Hexagonal HfZr2NbN4 from first principles

The starting structure is that of ZrN (P6_3/mmc), with 1/4 of the Zr replaced by Nb and 1/4 of the Zr replaced by Hf in one ordered arrangement.

Structure relaxed by PBEsol in the program Quantum ESPRESSO. Relaxed separately: the machine-learned potential MACE-MPA-0.

Computing times, on virtual CPUs of a shared server
Method | k-points | One run
PBEsol (Quantum ESPRESSO) | 15×15×4 | 1.8 min on 6 CPUs
MACE-MPA-0 | n/a | under 1 s on 1 CPU
One run is the wall time to compute the 8-atom cell from scratch, at fixed geometry with those k-points, plus any analysis of its bands, orbitals and charges, which differs between methods.

The density of states is a broadened average over interpolated bands, and can be 20% or more from the value at the Fermi level itself.

The crystal is hexagonal (P-6m2). Its primitive cell in POSCAR format:
HfZr2NbN4
1.0
3.0959 0 0
-1.548 2.6811 0
0 0 10.8995
N Zr Nb Hf
4 2 1 1
Direct
0.6667 0.3333 0.8804
0.6667 0.3333 0.1196
0.6667 0.3333 0.3768
0.6667 0.3333 0.6232
0.3333 0.6667 0.2511
0.3333 0.6667 0.7489
0 0 0
0 0 0.5

Property | Method and value
Formation energy (eV/atom) | PBEsol gives −1.764, MACE-MPA-0 gives −1.586
Volume per atom (Å³) | PBEsol gives 11.31, MACE-MPA-0 gives 11.64
Bulk modulus (GPa) | MACE-MPA-0 gives 287
Density of states at E_F (states/eV per atom) | PBEsol gives 0.36

It has no band gap in PBEsol.

At 0 K, MACE-MPA-0 finds no imaginary vibration in a supercell of 32 atoms.